Hexagonal DyFe3BC2 from first principles

The starting structure is that of ScAl3C3 (P63mc), with Sc replaced by Dy, Al replaced by Fe, and the C on one of its sites replaced by B.

Method
VASP relaxed the atoms and the lattice in PBE, with PBE PAW potentials (B, C, Fe_pv, Dy_3), a 520 eV cutoff, Gaussian smearing of 0.1 eV and 9×9×2 k-points along the computed cell's own vectors. The spins are collinear and spin–orbit coupling is left out, so no moment has an orbital part. An atom's moment is the part within a sphere round it, so the atoms' moments needn't add up to the cell's. In a test, such moments on V to Ni lay typically 0.2 to 0.4 μB from measured ordered moments. In a test, a search of spin orders like the one below ended with antiparallel spins for three in four known antiferromagnets, and with parallel ones for seven in eight ferromagnets.

Computing times, on virtual CPUs of a shared server
Method | k-points | Work | Runs | Total CPU time
PBE (VASP) | 9×9×2 | 1 cell of 14 atoms, relaxed | 6 | 3.1 h
A total includes any relaxation, mostly from another method's geometry, and further runs for band edges, spin states, other properties or references, whose cells and meshes can differ.

The 4f electrons of Dy are frozen in the core, as in Dy³⁺, so no computed moment includes theirs. By Hund's rules the free ion has 10 μB, from spin and orbit together, and a crystal's field can lower that. The PBE formation energy is against the pure elements, each relaxed by the same method, and has no fitted corrections. In a test on known compounds, such values lay typically 0.05 eV per atom from measured enthalpies, and over 0.18 in one case of ten. It doesn't show whether the crystal is stable against other compounds.

Structure
The crystal is hexagonal (P63mc). Its 14-atom cell in fractional coordinates:
a, b, c = 3.346, 3.346, 16.286 Å; α, β, γ = 90°, 90°, 120°
B 0.3333 0.6667 0.613
B 0.6667 0.3333 0.113
C 0.6667 0.3333 0.7503
C 0.3333 0.6667 0.2503
C 0.3333 0.6667 0.8879
C 0.6667 0.3333 0.3879
Fe 0.6667 0.3333 0.8617
Fe 0.3333 0.6667 0.1406
Fe 0.3333 0.6667 0.3617
Fe 0.6667 0.3333 0.2539
Fe 0.6667 0.3333 0.6406
Fe 0.3333 0.6667 0.7539
Dy 0 0 0.4966
Dy 0 0 0.9966

Spin moments in μB, without the 4f electrons of Dy, in the same order of atoms:
PBE: −0.07 −0.07 −0.08 −0.08 −0.04 −0.04 0.66 0.68 0.66 1.40 0.68 1.40 0.06 0.06

Results
Property | Method and value
Net spin moment of the 14-atom cell, without the 4f electrons of Dy | PBE gives 5.21 μB
Formation energy | PBE gives −0.046 eV/atom
Volume | PBE gives 11.28 Å³ per atom

In PBE the state given has parallel spins, and no gap or one of under 0.1 eV. Its spins started with sizes of 3 μB on Fe. The crystal was first relaxed from a start with parallel spins, and two other patterns of signs were then tried at that geometry. The first state is the one given. The nearest other had antiparallel spins that cancel, and lay 2 meV per atom of Fe above it. So small a difference leaves the true order open. The relaxation kept the symmetry of the atoms and their starting spins. Any distortions of under 0.02 Å were then averaged out.